Crystal record: PdNiAg2Sn4 (P-3m1)

PdNiAg2Sn4 was built from PdNiAu2Sn4 (P-3m1; itself made from NiAuSn2 by substitution) by replacing Au by Ag.

Method
VASP relaxed the cell in PBEsol, with PBE PAW potentials (Ni, Pd, Ag, Sn_d), a 500 eV cutoff, Gaussian smearing of 0.1 eV. A copy was also relaxed with the machine-learned potential SevenNet-l3i5.

Computing times, on virtual CPUs of a shared server
Method | k-points | One run
PBEsol (VASP) | 10×10×4 | 2.4 min on 4 CPUs
r2SCAN (VASP) | 10×10×4 | 9.4 min on 4 CPUs
SevenNet-l3i5 | n/a | under 1 s on 1 CPU
One run is the wall time to compute the 8-atom cell from scratch, at fixed geometry with those k-points, plus any analysis of its bands, orbitals and charges, which differs between methods.

The density of states is a broadened average over interpolated bands, and can be 20% or more from the value at the Fermi level itself. The properties listed below are for a state with no moment on Ni.

Structure
The crystal is trigonal (P-3m1). Its primitive cell in POSCAR format:
PdNiAg2Sn4
1.0
-2.0626 3.5725 0
-2.0626 -3.5725 0
0 0 10.9343
Ni Pd Sn Ag
1 1 4 2
Direct
0 0 0.5
0 0 0
0.3333 0.6667 0.1179
0.6667 0.3333 0.4001
0.3333 0.6667 0.5999
0.6667 0.3333 0.8821
0 0 0.258
0 0 0.742

Properties
Method | Formation energy (eV/atom) | Volume per atom (Å³) | Bulk modulus (GPa) | Density of states at E_F (states/eV per atom)
PBEsol | −0.223 | 20.14 | n/a | 0.40
SevenNet-l3i5 | −0.191 | 21.55 | 71 | n/a

It has no band gap in PBEsol.

Stability
At 0 K, SevenNet-l3i5 finds no imaginary vibration in a supercell of 32 atoms.